Trigonal InAlO3 from first principles

The starting structure is that of LaAlO3 (R-3c), with La replaced by In.

Structure relaxed by PBE in the program Quantum ESPRESSO. Also run on that structure: the hybrid HSE06 (VASP) and r2SCAN (VASP). Relaxed separately: the machine-learned potential SevenNet-l3i5.

Computing times, on virtual CPUs of a shared server
Method | k-points | One run
PBE (Quantum ESPRESSO) | 6×6×6 | 2.6 min on 1 CPU
r2SCAN (VASP) | 6×6×6 | not given
HSE06 (VASP) | 3×3×3 | not given
SevenNet-l3i5 | n/a | 1.1 s on 1 CPU
One run is the wall time to compute the 10-atom cell from scratch, at fixed geometry with those k-points, plus any analysis of its bands, orbitals and charges, which differs between methods.

A machine-learned potential finds that this structure, once disturbed, distorts and gains at least 34 meV per atom. In PBE, the valence edge lies off the points of symmetry and was only roughly located, which at times puts the hole mass 10% or more off.

Band gap (eV): PBE gives 2.04, HSE06 gives 3.59, r2SCAN gives 2.63
Formation energy (eV/atom): PBE gives −2.175, SevenNet-l3i5 gives −2.190
Volume per atom (Å³): PBE gives 10.27, SevenNet-l3i5 gives 10.26
Bulk modulus (GPa): SevenNet-l3i5 gives 171
Harmonic-mean electron mass (m_e): PBE gives 0.267, r2SCAN gives 0.294
Harmonic-mean hole mass (m_e): PBE gives 1.80, r2SCAN gives 1.87

In PBE the gap is nearly direct; the valence edge is mainly O p; the conduction edge is mainly In s, O s and O p.

At 0 K, SevenNet-l3i5 finds it unstable, with imaginary vibration at the zone centre (down to 151i cm⁻¹).

data_InAlO3
_symmetry_space_group_name_H-M 'R-3c'
_symmetry_Int_Tables_number 167
_cell_length_a 5.226
_cell_length_b 5.226
_cell_length_c 13.031
_cell_angle_alpha 90
_cell_angle_beta 90
_cell_angle_gamma 120
loop_
_atom_site_label
_atom_site_fract_x
_atom_site_fract_y
_atom_site_fract_z
O1 0 0.6022 0.25
Al1 0 0 0
In1 0 0 0.25

Al has 6 O at 1.93 Å; In has 3 O at 2.08 Å.